Crystal record: NbMo2Se4Te2 (P-6m2)

NbMo2Se4Te2 was derived from WMo2Se4Te2 (P-6m2) by replacing W by Nb.

Method
The geometry is from r2SCAN+D3(BJ) (VASP, 450 eV cutoff) under symmetry constraints. Single-point runs followed with the hybrid HSE06+D3(BJ) (VASP). Values from rev-vdW-DF2 (VASP) follow a separate relaxation.

Computing times, on virtual CPUs of a shared AMD EPYC server
Method | k-points | One run
r2SCAN+D3(BJ) (VASP) | 12×12×2 | not given
r2SCAN+D3(BJ) (GPAW) | 12×12×2 | 11 min on 8 CPUs
rev-vdW-DF2 (VASP) | 12×12×2 | not given
SCAN+rVV10 (VASP) | 12×12×2 | not given
HSE12 (VASP) | 7×7×1 | not given
HSE06+D3(BJ) (VASP) | 12×12×2 | not given
One run is the wall time to compute the 9-atom cell from scratch, at fixed geometry with those k-points, plus any analysis of its bands, orbitals and charges, which differs between methods. HSE06+D3(BJ) (VASP) takes its exact exchange from every second k-point along each axis.

A machine-learned potential finds that this structure, once disturbed, distorts and gains at least 10 meV per atom. r2SCAN+D3(BJ) tends to overstate a metal's moments. HSE06+D3(BJ) tends to make a metal's bands too wide and its moments too large, so a GGA is often nearer to measurement. The density of states is a broadened average over interpolated bands, and can be 20% or more from the value at the Fermi level itself. The spins were started parallel, and another order may lie lower.

Properties
Method | Formation energy (eV/atom) | Spin moment per atom (μB) | Volume per atom (Å³) | Density of states at E_F (states/eV per atom)
r2SCAN+D3(BJ) | −0.607 | 0.10 | 23.02 | 0.25
HSE06+D3(BJ) | n/a | 0.11 | n/a | 0.11
rev-vdW-DF2 | −0.541 | 0.06 | 23.04 | 0.45

It has no band gap in r2SCAN+D3(BJ), and the states at the Fermi level are mainly Nb d and Te p. It has none in HSE06+D3(BJ) either. In GPAW, r2SCAN+D3(BJ) gives a spin moment per atom of 0.00 μB and a density of states at E_F of 0.51 states/eV per atom.

Structure
data_NbMo2Se4Te2
_symmetry_space_group_name_H-M 'P-6m2'
_symmetry_Int_Tables_number 187
_cell_length_a 3.381
_cell_length_b 3.381
_cell_length_c 20.936
_cell_angle_alpha 90
_cell_angle_beta 90
_cell_angle_gamma 120
loop_
_atom_site_label
_atom_site_fract_x
_atom_site_fract_y
_atom_site_fract_z
Se1 0.6667 0.3333 0.254
Se2 0.6667 0.3333 0.4099
Mo1 0 0 0.332
Te1 0 0 0.0946
Nb1 0.6667 0.3333 0